Computed properties of CdHg6Se2Te5 (R3m)

The starting structure is that of HgTe (F-43m), with 1/7 of the Hg replaced by Cd and 2/7 of the Te replaced by Se in one ordered arrangement.

How was it computed?
VASP relaxed the cell in PBE, with PBE PAW potentials (Se, Cd, Te, Hg), a 450 eV cutoff, Gaussian smearing of 0.02 eV. A copy was also relaxed with the machine-learned potential MACE-MPA-0.

Computing times, on virtual CPUs of a shared server
Method | k-points | One run
PBE (VASP) | 6×6×6 | 2.2 min on 8 CPUs
r2SCAN+D3(BJ) (VASP) | 6×6×6 | 13 min on 16 CPUs
MACE-MPA-0 | n/a | under 1 s on 1 CPU
One run is the wall time to compute the 14-atom cell from scratch, at fixed geometry with those k-points, plus any analysis of its bands, orbitals and charges, which differs between methods.

Where are the atoms?
The crystal is trigonal (R3m). Its primitive cell in extended XYZ format, in Å:
14
Lattice="2.3156 4.0107 0 -2.3156 4.0107 0 0 -2.6738 26.4138" pbc="T T T"
Se 0 5.348 23.494
Se 0 2.674 16.107
Cd 0 5.348 3.658
Te 0 0 19.822
Te 0 5.348 12.429
Te 0 0 8.547
Te 0 2.674 4.655
Te 0 5.348 0.799
Hg 0 5.348 26.203
Hg 0 0 22.704
Hg 0 2.674 18.823
Hg 0 5.348 15.318
Hg 0 0 11.415
Hg 0 2.674 7.525

Cd has 4 Te at 2.85 to 2.86 Å.

What does the calculation predict?
Method | Formation energy (eV/atom) | Bulk modulus (GPa)
PBE | −0.205 | n/a
MACE-MPA-0 | −0.232 | 37

What is known of its stability?
At 0 K, MACE-MPA-0 finds no imaginary vibration in a supercell of 56 atoms.